Relaxed structures: Sn2S3Se

In Sn2S3Se, one Sn atom in 8 (next to 4 S and 2 Se) was replaced by Al, Fe or Sb. All runs used one cell of 24 atoms, in which the atoms and the lattice relaxed.

Sn2S3Se (Imm2), relaxed in PBEsol (VASP):
{"group": "Imm2", "cell": {"a": 7.37, "b": 7.475, "c": 10.446}, "sites": [["S", "4c", 0.244, 0, 0.3757], ["S", "4d", 0, 0.2423, 0.6203], ["S", "4d", 0, 0.2589, 0.1267], ["Se", "4c", 0.2389, 0, 0.8801], ["Sn", "4c", 0.2484, 0, 0.6227], ["Sn", "4d", 0, 0.2472, 0.3745]]}

Al substituting for Sn (next to 4 S and 2 Se) in Sn2S3Se (Imm2), 1 in 8, relaxed in PBEsol (VASP):
24
Lattice="0 7.1715 0 7.4824 0 -0.0643 0.0911 0 -10.4238" pbc="T T T"
Se 0.087 1.669 -9.167
S 3.818 1.784 -9.177
Sn 5.64 3.586 -9.167
S 3.818 5.388 -9.177
Se 0.087 5.503 -9.167
Sn 2.005 3.586 -9.136
S 5.766 3.586 -6.593
S 5.741 0 -6.511
S 1.925 3.586 -6.548
Sn 0.108 1.771 -6.445
Sn 0.108 5.401 -6.445
S 1.916 0 -6.325
Se 3.709 1.818 -4.029
Se 3.709 5.353 -4.029
Al 1.758 0 -3.913
Sn 5.748 0 -3.936
S 0.111 1.753 -3.883
S 0.111 5.418 -3.883
S 1.896 0 -1.478
S 5.552 0 -1.353
Sn 3.701 1.787 -1.361
Sn 3.701 5.385 -1.361
S 1.882 3.586 -1.282
S 5.534 3.586 -1.301

Fe substituting for Sn (next to 4 S and 2 Se) in Sn2S3Se (Imm2), 1 in 8, spin-polarized, relaxed in PBEsol (VASP):
24
Lattice="0 7.3561 0 7.3418 0 -0.083 0.1169 0 -10.3311" pbc="T T T"
Se 0.121 1.733 -9.09
S 3.781 1.866 -9.094
Sn 1.969 3.678 -9.054
Sn 5.601 3.678 -9.101
S 3.781 5.49 -9.094
Se 0.121 5.623 -9.09
S 5.651 0 -6.516
S 1.934 3.678 -6.47
S 5.677 3.678 -6.509
Sn 0.132 1.825 -6.397
Sn 0.132 5.531 -6.397
S 1.928 0 -6.148
Se 3.509 1.764 -4.005
Se 3.509 5.592 -4.005
Fe 1.802 0 -3.873
Sn 5.562 0 -3.932
S 0.205 1.653 -3.842
S 0.205 5.704 -3.842
S 1.868 0 -1.607
S 5.445 0 -1.331
Sn 3.637 1.855 -1.346
S 1.82 3.678 -1.285
S 5.451 3.678 -1.347
Sn 3.637 5.502 -1.346

Sb substituting for Sn (next to 4 S and 2 Se) in Sn2S3Se (Imm2), 1 in 8, relaxed in PBEsol (VASP):
24
Lattice="0 7.3562 0 7.4715 0 0.0115 -0.0162 0 -10.4688" pbc="T T T"
Se -0.008 1.747 -9.213
S 3.72 1.874 -9.161
Sn 1.877 3.678 -9.15
Sn 5.57 3.678 -9.151
S 3.72 5.482 -9.161
Se -0.008 5.61 -9.213
S 1.785 3.678 -6.556
S 5.651 3.678 -6.553
S 1.801 0 -6.532
S 5.646 0 -6.48
Sn 7.453 1.831 -6.517
Sn 7.453 5.525 -6.517
Se 3.772 1.967 -3.973
Se 3.772 5.389 -3.973
Sb 1.849 0 -3.927
Sn 5.616 0 -3.911
S 7.432 1.825 -3.927
S 7.432 5.531 -3.927
S 1.932 0 -1.262
S 5.538 0 -1.325
Sn 3.733 1.849 -1.267
S 1.923 3.678 -1.254
S 5.545 3.678 -1.255
Sn 3.733 5.507 -1.267

Sb substituting for Sn (next to 4 S and 2 Se) in Sn2S3Se (Imm2), 1 in 8, relaxed in r2SCAN (VASP):
24
Lattice="0 7.4114 0 7.5304 0 0.0196 -0.0275 0 -10.5607" pbc="T T T"
Se -0.018 1.792 -9.274
S 3.742 1.91 -9.252
S 3.742 5.502 -9.252
Se -0.018 5.619 -9.274
Sn 1.885 3.706 -9.231
Sn 5.602 3.706 -9.226
S 1.78 0 -6.575
Sn 7.5 1.847 -6.57
S 1.768 3.706 -6.634
S 5.706 3.706 -6.628
Sn 7.5 5.565 -6.57
S 5.703 0 -6.518
Sb 1.852 0 -3.962
S 7.474 1.823 -3.976
Se 3.801 1.95 -3.979
Se 3.801 5.461 -3.979
S 7.474 5.588 -3.976
Sn 5.655 0 -3.943
S 5.567 0 -1.351
S 1.979 0 -1.277
Sn 3.768 1.86 -1.272
Sn 3.768 5.552 -1.272
S 1.966 3.706 -1.244
S 5.57 3.706 -1.24
